Crystal record: CoCu7In4 (P-3m1)

This crystal was built from NiCu7In4 (P-3m1; itself made from Cu2In by substitution) by replacing Ni by Co.

We optimised the atoms and lattice with plane-wave r2SCAN in VASP, keeping the symmetry. For comparison we relaxed it with PBEsol (Quantum ESPRESSO) and the machine-learned potential PET-OMat-S.

Computing times, on virtual CPUs of a shared Intel Xeon server
Method | k-points | One run
r2SCAN (VASP) | 8×8×3 | not given
r2SCAN (GPAW) | 8×8×3 | 13 min on 8 CPUs
PBEsol (Quantum ESPRESSO) | 8×8×3 | not given
PET-OMat-S | n/a | under 1 s on 1 CPU
One run is the wall time to compute the 12-atom cell from scratch, at fixed geometry with those k-points, plus any analysis of its bands, orbitals and charges, which differs between methods.

A machine-learned potential finds that this structure, once disturbed, distorts and gains at least 28 meV per atom. The properties listed below are for a state with no moment on Co. The density of states is a broadened average over interpolated bands, and can be 20% or more from the value at the Fermi level itself.

The crystal is trigonal, P-3m1 (No. 164), with a = 4.305 Å, c = 10.881 Å. Its sites are Co 1b (0, 0, 1/2); Cu 2c (0, 0, 0.2543), 1a (0, 0, 0), 2d (1/3, 2/3, 0.1658), 2d (2/3, 1/3, 0.3367); In 2d (2/3, 1/3, 0.0963), 2d (1/3, 2/3, 0.4089).

Formation energy (eV/atom): r2SCAN gives 0.092, PBEsol gives 0.076, PET-OMat-S gives 0.086
Volume per atom (Å³): r2SCAN gives 14.55, PBEsol gives 14.18, PET-OMat-S gives 14.95
Bulk modulus (GPa): PET-OMat-S gives 106
Density of states within 0.4 eV of E_F (states/eV per atom): r2SCAN gives 0.38, PBEsol gives 0.38

It has no band gap in r2SCAN, and the states at the Fermi level are mainly Co d and Cu d.

At 0 K, PET-OMat-S finds it unstable, with imaginary vibration in a supercell of 48 atoms (down to 28i cm⁻¹). In r2SCAN it is unstable against its elements.